Relaxed structures: Pb3O4

In Pb3O4, one Pb atom in 12 (6-fold site) was replaced by Ga or Sn. All runs used one cell of 28 atoms, in which the atoms and the lattice relaxed.

Ga substituting for Pb (6-fold site) in Pb3O4 (P42/mbc), 1 in 12, relaxed in PBEsol (VASP):
{"group": "C222", "cell": {"a": 12.242, "b": 12.343, "c": 6.566}, "sites": [["Ga", "2c", 0, 0.5, 0.5], ["O", "4e", 0.1746, 0.5, 0], ["O", "4f", 0.1593, 0.5, 0.5], ["O", "4g", 0, 0.1761, 0], ["O", "4h", 0, 0.1751, 0.5], ["O", "8l", 0.0196, 0.3895, 0.7355], ["O", "8l", 0.1184, 0.0201, 0.2514], ["Pb", "2a", 0, 0, 0], ["Pb", "2b", 0, 0.5, 0], ["Pb", "2d", 0, 0, 0.5], ["Pb", "8l", 0.0972, 0.2475, 0.2529], ["Pb", "8l", 0.2322, 0.4007, 0.7397]]}

Sn substituting for Pb (6-fold site) in Pb3O4 (P42/mbc), 1 in 12, relaxed in PBEsol (VASP):
{"group": "C222", "cell": {"a": 12.445, "b": 12.465, "c": 6.602}, "sites": [["O", "4e", 0.1717, 0.5, 0], ["O", "4f", 0.1657, 0.5, 0.5], ["O", "4g", 0, 0.1734, 0], ["O", "4h", 0, 0.1725, 0.5], ["O", "8l", 0.0186, 0.3882, 0.7389], ["O", "8l", 0.1165, 0.0219, 0.2505], ["Pb", "2a", 0, 0, 0], ["Pb", "2b", 0, 0.5, 0], ["Pb", "2d", 0, 0, 0.5], ["Pb", "8l", 0.0979, 0.2416, 0.2515], ["Pb", "8l", 0.2382, 0.4027, 0.7461], ["Sn", "2c", 0, 0.5, 0.5]]}
